Relaxed structures: K2SrCd2Te4

Biaxial strain was applied to K2SrCd2Te4 in the (010) plane. Positive strain is tensile. Indices refer to the conventional cell of the ordered crystal (C2/m). The atoms and the rest of the lattice relaxed, so that the only stress is the imposed one.

K2SrCd2Te4 (C2/m), relaxed in PBEsol (VASP):
{"group": "C2/m", "cell": {"a": 17.209, "b": 4.569, "c": 8.554, "beta": 109.55}, "sites": [["Cd", "4i", 0.1717, 0.5, 0.9821], ["K", "4i", 0.122, 0, 0.5548], ["Sr", "2a", 0, 0, 0], ["Te", "4i", 0.0176, 0.5, 0.7416], ["Te", "4i", 0.2092, 0, 0.1986]]}

K2SrCd2Te4 (C2/m), relaxed in r2SCAN (VASP):
{"group": "C2/m", "cell": {"a": 17.528, "b": 4.629, "c": 8.715, "beta": 110.4}, "sites": [["Cd", "4i", 0.172, 0.5, 0.9819], ["K", "4i", 0.121, 0, 0.5535], ["Sr", "2a", 0, 0, 0], ["Te", "4i", 0.0176, 0.5, 0.7449], ["Te", "4i", 0.2106, 0, 0.1967]]}

K2SrCd2Te4 (C2/m), -0.8% biaxial strain in the (010) plane, relaxed in HSE06 (VASP):
{"group": "C2/m", "cell": {"a": 17.454, "b": 4.647, "c": 8.662, "beta": 110.21}, "sites": [["Cd", "4i", 0.1721, 0.5, 0.983], ["K", "4i", 0.1208, 0, 0.553], ["Sr", "2a", 0, 0, 0], ["Te", "4i", 0.0177, 0.5, 0.7454], ["Te", "4i", 0.2101, 0, 0.1962]]}

K2SrCd2Te4 (C2/m), -0.8% biaxial strain in the (010) plane, relaxed in PBEsol (VASP):
{"group": "C2/m", "cell": {"a": 17.071, "b": 4.586, "c": 8.486, "beta": 109.55}, "sites": [["Cd", "4i", 0.1716, 0.5, 0.9839], ["K", "4i", 0.1225, 0, 0.5553], ["Sr", "2a", 0, 0, 0], ["Te", "4i", 0.0169, 0.5, 0.7407], ["Te", "4i", 0.2095, 0, 0.2007]]}

K2SrCd2Te4 (C2/m), -0.8% biaxial strain in the (010) plane, relaxed in r2SCAN (VASP):
{"group": "C2/m", "cell": {"a": 17.388, "b": 4.645, "c": 8.647, "beta": 110.44}, "sites": [["Cd", "4i", 0.172, 0.5, 0.9836], ["K", "4i", 0.1215, 0, 0.5537], ["Sr", "2a", 0, 0, 0], ["Te", "4i", 0.0168, 0.5, 0.744], ["Te", "4i", 0.2109, 0, 0.1989]]}

K2SrCd2Te4 (C2/m), -1.6% biaxial strain in the (010) plane, relaxed in HSE06 (VASP):
{"group": "C2/m", "cell": {"a": 17.313, "b": 4.664, "c": 8.592, "beta": 110.21}, "sites": [["Cd", "4i", 0.172, 0.5, 0.9847], ["K", "4i", 0.1213, 0, 0.5532], ["Sr", "2a", 0, 0, 0], ["Te", "4i", 0.0169, 0.5, 0.7444], ["Te", "4i", 0.2105, 0, 0.1982]]}

K2SrCd2Te4 (C2/m), -1.6% biaxial strain in the (010) plane, relaxed in PBEsol (VASP):
{"group": "C2/m", "cell": {"a": 16.933, "b": 4.606, "c": 8.417, "beta": 109.55}, "sites": [["Cd", "4i", 0.1715, 0.5, 0.9858], ["K", "4i", 0.1229, 0, 0.556], ["Sr", "2a", 0, 0, 0], ["Te", "4i", 0.0161, 0.5, 0.7398], ["Te", "4i", 0.21, 0, 0.2028]]}

K2SrCd2Te4 (C2/m), -1.6% biaxial strain in the (010) plane, relaxed in r2SCAN (VASP):
{"group": "C2/m", "cell": {"a": 17.248, "b": 4.663, "c": 8.578, "beta": 110.44}, "sites": [["Cd", "4i", 0.172, 0.5, 0.9854], ["K", "4i", 0.1218, 0, 0.5541], ["Sr", "2a", 0, 0, 0], ["Te", "4i", 0.0161, 0.5, 0.7431], ["Te", "4i", 0.2113, 0, 0.201]]}

K2SrCd2Te4 (C2/m), -2.4% biaxial strain in the (010) plane, relaxed in HSE06 (VASP):
{"group": "C2/m", "cell": {"a": 17.172, "b": 4.683, "c": 8.522, "beta": 110.21}, "sites": [["Cd", "4i", 0.1719, 0.5, 0.9865], ["K", "4i", 0.1217, 0, 0.5537], ["Sr", "2a", 0, 0, 0], ["Te", "4i", 0.0161, 0.5, 0.7435], ["Te", "4i", 0.2108, 0, 0.2003]]}

K2SrCd2Te4 (C2/m), -2.4% biaxial strain in the (010) plane, relaxed in PBEsol (VASP):
{"group": "C2/m", "cell": {"a": 16.796, "b": 4.626, "c": 8.349, "beta": 109.55}, "sites": [["Cd", "4i", 0.1714, 0.5, 0.9881], ["K", "4i", 0.1232, 0, 0.5569], ["Sr", "2a", 0, 0, 0], ["Te", "4i", 0.0153, 0.5, 0.7391], ["Te", "4i", 0.2105, 0, 0.205]]}

K2SrCd2Te4 (C2/m), -2.4% biaxial strain in the (010) plane, relaxed in r2SCAN (VASP):
{"group": "C2/m", "cell": {"a": 17.108, "b": 4.682, "c": 8.508, "beta": 110.44}, "sites": [["Cd", "4i", 0.1719, 0.5, 0.9874], ["K", "4i", 0.1221, 0, 0.5546], ["Sr", "2a", 0, 0, 0], ["Te", "4i", 0.0153, 0.5, 0.7423], ["Te", "4i", 0.2117, 0, 0.2031]]}

K2SrCd2Te4 (C2/m), -2.4% biaxial strain in the (010) plane, other dimensions held, relaxed in HSE06 (VASP):
{"group": "C2/m", "cell": {"a": 17.172, "b": 4.632, "c": 8.522, "beta": 110.21}, "sites": [["Cd", "4i", 0.1721, 0.5, 0.9857], ["K", "4i", 0.1217, 0, 0.5531], ["Sr", "2a", 0, 0, 0], ["Te", "4i", 0.0165, 0.5, 0.7428], ["Te", "4i", 0.2109, 0, 0.2017]]}

K2SrCd2Te4 (C2/m), -2.4% biaxial strain in the (010) plane, other dimensions held, relaxed in PBEsol (VASP):
{"group": "C2/m", "cell": {"a": 16.796, "b": 4.569, "c": 8.349, "beta": 109.55}, "sites": [["Cd", "4i", 0.1718, 0.5, 0.987], ["K", "4i", 0.1232, 0, 0.5559], ["Sr", "2a", 0, 0, 0], ["Te", "4i", 0.0157, 0.5, 0.7382], ["Te", "4i", 0.2104, 0, 0.2068]]}

K2SrCd2Te4 (C2/m), -2.4% biaxial strain in the (010) plane, other dimensions held, relaxed in r2SCAN (VASP):
{"group": "C2/m", "cell": {"a": 17.108, "b": 4.629, "c": 8.508, "beta": 110.44}, "sites": [["Cd", "4i", 0.1722, 0.5, 0.9865], ["K", "4i", 0.1221, 0, 0.5537], ["Sr", "2a", 0, 0, 0], ["Te", "4i", 0.0157, 0.5, 0.7416], ["Te", "4i", 0.2117, 0, 0.2046]]}
